Relaxed structures: HfZrTi2S8

In HfZrTi2S8, one Ti atom in 4 (site 1 of 2) was replaced by Sc, V or Sb. All runs used one cell of 24 atoms, in which the atoms and the lattice relaxed.

HfZrTi2S8 (P2/m), relaxed in PBE+D3(BJ) (VASP):
{"group": "P2/m", "cell": {"a": 6.066, "b": 3.502, "c": 11.251, "beta": 90.0}, "sites": [["Hf", "1h", 0.5, 0.5, 0.5], ["S", "2m", 0.3333, 0, 0.8784], ["S", "2m", 0.3358, 0, 0.3662], ["S", "2n", 0.1667, 0.5, 0.1217], ["S", "2n", 0.1692, 0.5, 0.6345], ["Ti", "1a", 0, 0, 0], ["Ti", "1e", 0.5, 0.5, 0], ["Zr", "1c", 0, 0, 0.5]]}

Sc substituting for Ti (site 1 of 2) in HfZrTi2S8 (P2/m), 1 in 4, relaxed in PBE+D3(BJ) (VASP):
{"group": "C2/m", "cell": {"a": 12.254, "b": 7.074, "c": 12.66, "beta": 118.67}, "sites": [["Hf", "4h", 0, 0.25, 0.5], ["S", "4i", 0.1056, 0.5, 0.8769], ["S", "4i", 0.1127, 0, 0.8762], ["S", "4i", 0.1485, 0, 0.6335], ["S", "4i", 0.1485, 0.5, 0.6345], ["S", "8j", 0.0985, 0.2507, 0.3652], ["S", "8j", 0.1485, 0.2611, 0.1238], ["Sc", "2a", 0, 0, 0], ["Ti", "2b", 0, 0.5, 0], ["Ti", "4e", 0.25, 0.25, 0], ["Zr", "4i", 0.2496, 0, 0.4992]]}

V substituting for Ti (site 1 of 2) in HfZrTi2S8 (P2/m), 1 in 4, spin-polarized, relaxed in PBE+D3(BJ) (VASP):
{"group": "C2/m", "cell": {"a": 12.068, "b": 6.967, "c": 12.744, "beta": 118.25}, "sites": [["Hf", "4h", 0, 0.25, 0.5], ["S", "4i", 0.1032, 0, 0.8786], ["S", "4i", 0.1053, 0.5, 0.8773], ["S", "4i", 0.1495, 0, 0.6352], ["S", "4i", 0.1496, 0.5, 0.6346], ["S", "8j", 0.0977, 0.2494, 0.3645], ["S", "8j", 0.1426, 0.2458, 0.1214], ["Ti", "2b", 0, 0.5, 0], ["Ti", "4e", 0.25, 0.25, 0], ["V", "2a", 0, 0, 0], ["Zr", "4i", 0.2496, 0.5, 0.4993]]}

Sb substituting for Ti (site 1 of 2) in HfZrTi2S8 (P2/m), 1 in 4, spin-polarized, relaxed in PBE+D3(BJ) (VASP):
{"group": "C2/m", "cell": {"a": 12.326, "b": 7.115, "c": 12.855, "beta": 118.62}, "sites": [["Hf", "4h", 0, 0.2503, 0.5], ["S", "4i", 0.1063, 0.5, 0.8792], ["S", "4i", 0.113, 0, 0.8767], ["S", "4i", 0.1476, 0.5, 0.6314], ["S", "4i", 0.1476, 0, 0.6312], ["S", "8j", 0.0994, 0.2503, 0.3682], ["S", "8j", 0.1489, 0.2619, 0.1233], ["Sb", "2a", 0, 0, 0], ["Ti", "2b", 0, 0.5, 0], ["Ti", "4e", 0.25, 0.25, 0], ["Zr", "4i", 0.2499, 0, 0.4996]]}
